Sc5Co (C2/m)

The starting structure is a calculated one from the Alexandria database (agm003196972).

How was it computed?
The geometry is from r2SCAN (VASP, 450 eV cutoff) under symmetry constraints. Single-point runs followed with GAM (VASP). Values from PBEsol (VASP) and the machine-learned potential PET-OMat-S follow a separate relaxation.

Computing times, on virtual CPUs of a shared Intel Xeon server
Method | k-points | One run
r2SCAN (VASP) | 12×12×6 | 7 min on 16 CPUs
PBEsol (VASP) | 12×12×6 | 2.9 min on 6 CPUs
GAM (VASP) | 12×12×6 | 7.8 min on 2 CPUs
PET-OMat-S | n/a | under 1 s on 1 CPU
One run is the wall time to compute the 6-atom cell from scratch, at fixed geometry with those k-points, plus any analysis of its bands, orbitals and charges, which differs between methods.

The properties listed below are for a state with no moment on Co. GAM is a nonseparable gradient functional of the Minnesota family, made for molecules, including those with transition metals. The density of states is a broadened average over interpolated bands, and can be 20% or more from the value at the Fermi level itself. The k-mesh alone can make changes of about 3% in the density of states, so its trend here is hardly resolved.

Where are the atoms?
The crystal is monoclinic (C2/m). Its primitive cell in POSCAR format:
Sc5Co
1.0
5.7808 0.0116 -0.0227
4.8457 3.1524 -0.0227
-2.723 -0.8108 7.1464
Sc Co
5 1
Direct
0 0 0
0.3338 0.3338 0.2143
0.6662 0.6662 0.7857
0.3684 0.3684 0.6272
0.6316 0.6316 0.3728
0 0 0.5

What does the calculation predict?
Property | r2SCAN | PBEsol | PET-OMat-S | GAM
Formation energy (eV/atom) | −0.069 | −0.105 | −0.103 | n/a
Volume per atom (Å³) | 21.60 | 20.62 | 21.61 | n/a
Bulk modulus (GPa) | n/a | n/a | 57 | n/a
Density of states at E_F (states/eV per atom) | 1.21 | 1.31 | n/a | 1.34

It has no band gap in r2SCAN, and the states at the Fermi level are mainly Sc d. r2SCAN in the program GPAW has no result, as it didn't converge within the allowed steps. PBEsol in the program GPAW has no result, as it didn't converge within the allowed steps.

What is known of its stability?
At 0 K, PET-OMat-S finds no imaginary vibration in a supercell of 48 atoms.